Relaxed structures: CrTiNbN3

Biaxial strain was applied to CrTiNbN3 in the (0001) plane. Positive strain is tensile. The atoms and the rest of the lattice relaxed, so that the only stress is the imposed one.

CrTiNbN3 (P3m1), -1% biaxial strain in the (0001) plane, spin-polarized, relaxed in PBEsol (VASP):
{"group": "P3m1", "cell": {"a": 2.974, "c": 7.299}, "sites": [["Cr", "1b", "1/3", "2/3", 0.1737], ["N", "1a", 0, 0, 0.0205], ["N", "1b", "1/3", "2/3", 0.6532], ["N", "1c", "2/3", "1/3", 0.3253], ["Nb", "1c", "2/3", "1/3", 0.8354], ["Ti", "1a", 0, 0, 0.4919]]}

CrTiNbN3 (P3m1), -2% biaxial strain in the (0001) plane, spin-polarized, relaxed in PBEsol (VASP):
{"group": "P3m1", "cell": {"a": 2.944, "c": 7.375}, "sites": [["Cr", "1b", "1/3", "2/3", 0.1749], ["N", "1a", 0, 0, 0.0212], ["N", "1b", "1/3", "2/3", 0.6522], ["N", "1c", "2/3", "1/3", 0.3254], ["Nb", "1c", "2/3", "1/3", 0.8354], ["Ti", "1a", 0, 0, 0.491]]}

CrTiNbN3 (P3m1), -3% biaxial strain in the (0001) plane, spin-polarized, relaxed in PBEsol (VASP):
{"group": "P3m1", "cell": {"a": 2.914, "c": 7.453}, "sites": [["Cr", "1b", "1/3", "2/3", 0.1761], ["N", "1a", 0, 0, 0.0218], ["N", "1b", "1/3", "2/3", 0.6512], ["N", "1c", "2/3", "1/3", 0.3255], ["Nb", "1c", "2/3", "1/3", 0.8353], ["Ti", "1a", 0, 0, 0.4901]]}

CrTiNbN3 (P3m1), -3% biaxial strain in the (0001) plane, other dimensions held, spin-polarized, relaxed in PBEsol (VASP):
{"group": "P3m1", "cell": {"a": 2.914, "c": 7.23}, "sites": [["Cr", "1b", "1/3", "2/3", 0.1744], ["N", "1a", 0, 0, 0.0228], ["N", "1b", "1/3", "2/3", 0.652], ["N", "1c", "2/3", "1/3", 0.3247], ["Nb", "1c", "2/3", "1/3", 0.8365], ["Ti", "1a", 0, 0, 0.4896]]}
